Relaxed structures: Si2Ge3C

Hydrostatic pressure was applied to Si2Ge3C. The atoms and the lattice relaxed at each pressure.

Si2Ge3C (Imm2), relaxed in LAK (VASP):
{"group": "Imm2", "cell": {"a": 3.736, "b": 11.259, "c": 5.311}, "sites": [["C", "2b", 0, 0.5, 0.7454], ["Ge", "2a", 0, 0, 0.4549], ["Ge", "4d", 0, 0.3521, 0.5253], ["Si", "4d", 0, 0.1644, 0.7496]]}

Si2Ge3C (Imm2), at 5 GPa, relaxed in r2SCAN (our DFT code):
{"group": "Imm2", "cell": {"a": 3.621, "b": 10.97, "c": 5.166}, "sites": [["C", "2b", 0, 0.5, 0.7481], ["Ge", "2a", 0, 0, 0.4521], ["Ge", "4d", 0, 0.3529, 0.5273], ["Si", "4d", 0, 0.1643, 0.7476]]}

Si2Ge3C (Imm2), at 5 GPa, relaxed in PBEsol (our DFT code):
{"group": "Imm2", "cell": {"a": 3.605, "b": 10.956, "c": 5.158}, "sites": [["C", "2b", 0, 0.5, 0.2506], ["Ge", "2a", 0, 0, 0.5496], ["Ge", "4d", 0, 0.3534, 0.4715], ["Si", "4d", 0, 0.1642, 0.2534]]}

Si2Ge3C (Imm2), at 5 GPa, relaxed in MS-B86bl (VASP):
{"group": "Imm2", "cell": {"a": 3.635, "b": 10.98, "c": 5.167}, "sites": [["C", "2b", 0, 0.5, 0.747], ["Ge", "2a", 0, 0, 0.4506], ["Ge", "4d", 0, 0.3523, 0.528], ["Si", "4d", 0, 0.1639, 0.7482]]}

Si2Ge3C (Imm2), at 5 GPa, relaxed in LAK (VASP):
{"group": "Imm2", "cell": {"a": 3.672, "b": 11.102, "c": 5.232}, "sites": [["C", "2b", 0, 0.5, 0.7474], ["Ge", "2a", 0, 0, 0.4542], ["Ge", "4d", 0, 0.3521, 0.5258], ["Si", "4d", 0, 0.1643, 0.7484]]}

Si2Ge3C (Imm2), at 5 GPa, relaxed in HSE06 (our DFT code):
{"group": "Imm2", "cell": {"a": 3.615, "b": 10.969, "c": 5.167}, "sites": [["C", "2b", 0, 0.5, 0.7487], ["Ge", "2a", 0, 0, 0.451], ["Ge", "4d", 0, 0.3534, 0.5277], ["Si", "4d", 0, 0.1643, 0.7474]]}

Si2Ge3C (Imm2), at 5 GPa, relaxed in LDA (CP2K):
{"group": "Imm2", "cell": {"a": 3.568, "b": 10.834, "c": 5.106}, "sites": [["C", "2b", 0, 0.5, 0.7482], ["Ge", "2a", 0, 0, 0.4512], ["Ge", "4d", 0, 0.3532, 0.5281], ["Si", "4d", 0, 0.1641, 0.7472]]}

Si2Ge3C (Imm2), at 10 GPa, relaxed in r2SCAN (our DFT code):
{"group": "Imm2", "cell": {"a": 3.57, "b": 10.848, "c": 5.104}, "sites": [["C", "2b", 0, 0.5, 0.2505], ["Ge", "2a", 0, 0, 0.5483], ["Ge", "4d", 0, 0.353, 0.4722], ["Si", "4d", 0, 0.1643, 0.2534]]}

Si2Ge3C (Imm2), at 10 GPa, relaxed in PBEsol (our DFT code):
{"group": "Imm2", "cell": {"a": 3.554, "b": 10.834, "c": 5.094}, "sites": [["C", "2b", 0, 0.5, 0.7509], ["Ge", "2a", 0, 0, 0.4501], ["Ge", "4d", 0, 0.3535, 0.5291], ["Si", "4d", 0, 0.1643, 0.7454]]}

Si2Ge3C (Imm2), at 10 GPa, relaxed in LAK (VASP):
{"group": "Imm2", "cell": {"a": 3.619, "b": 10.971, "c": 5.167}, "sites": [["C", "2b", 0, 0.5, 0.749], ["Ge", "2a", 0, 0, 0.4536], ["Ge", "4d", 0, 0.3522, 0.5263], ["Si", "4d", 0, 0.1643, 0.7474]]}

Si2Ge3C (Imm2), at 10 GPa, relaxed in HSE06 (our DFT code):
{"group": "Imm2", "cell": {"a": 3.566, "b": 10.848, "c": 5.107}, "sites": [["C", "2b", 0, 0.5, 0.2499], ["Ge", "2a", 0, 0, 0.5494], ["Ge", "4d", 0, 0.3535, 0.4718], ["Si", "4d", 0, 0.1644, 0.2536]]}

Si2Ge3C (Imm2), at 10 GPa, relaxed in LDA (CP2K):
{"group": "Imm2", "cell": {"a": 3.518, "b": 10.717, "c": 5.047}, "sites": [["C", "2b", 0, 0.5, 0.2504], ["Ge", "2a", 0, 0, 0.5491], ["Ge", "4d", 0, 0.3532, 0.4714], ["Si", "4d", 0, 0.1641, 0.2539]]}

Si2Ge3C (Imm2), at 20 GPa, relaxed in r2SCAN (our DFT code):
{"group": "Imm2", "cell": {"a": 3.489, "b": 10.653, "c": 5.003}, "sites": [["C", "2b", 0, 0.5, 0.7518], ["Ge", "2a", 0, 0, 0.4511], ["Ge", "4d", 0, 0.3532, 0.5286], ["Si", "4d", 0, 0.1644, 0.7449]]}

Si2Ge3C (Imm2), at 20 GPa, relaxed in PBEsol (our DFT code):
{"group": "Imm2", "cell": {"a": 3.464, "b": 10.651, "c": 4.992}, "sites": [["C", "2b", 0, 0.5, 0.753], ["Ge", "2a", 0, 0, 0.4502], ["Ge", "4d", 0, 0.3537, 0.5303], ["Si", "4d", 0, 0.1645, 0.7431]]}

Si2Ge3C (Imm2), at 20 GPa, relaxed in MS-B86bl (VASP):
{"group": "Imm2", "cell": {"a": 3.496, "b": 10.646, "c": 5.004}, "sites": [["C", "2b", 0, 0.5, 0.7536], ["Ge", "2a", 0, 0, 0.4508], ["Ge", "4d", 0, 0.3544, 0.5283], ["Si", "4d", 0, 0.1649, 0.7445]]}

Si2Ge3C (Imm2), at 20 GPa, relaxed in LAK (VASP):
{"group": "Imm2", "cell": {"a": 3.535, "b": 10.761, "c": 5.063}, "sites": [["C", "2b", 0, 0.5, 0.2486], ["Ge", "2a", 0, 0, 0.5472], ["Ge", "4d", 0, 0.3525, 0.4729], ["Si", "4d", 0, 0.1644, 0.2542]]}

Si2Ge3C (Imm2), at 20 GPa, relaxed in HSE06 (our DFT code):
{"group": "Imm2", "cell": {"a": 3.486, "b": 10.653, "c": 5.007}, "sites": [["C", "2b", 0, 0.5, 0.7523], ["Ge", "2a", 0, 0, 0.4501], ["Ge", "4d", 0, 0.3537, 0.529], ["Si", "4d", 0, 0.1645, 0.7448]]}

Si2Ge3C (Imm2), at 20 GPa, relaxed in LDA (CP2K):
{"group": "Imm2", "cell": {"a": 3.433, "b": 10.535, "c": 4.952}, "sites": [["C", "2b", 0, 0.5, 0.2484], ["Ge", "2a", 0, 0, 0.5492], ["Ge", "4d", 0, 0.3534, 0.4702], ["Si", "4d", 0, 0.1643, 0.256]]}
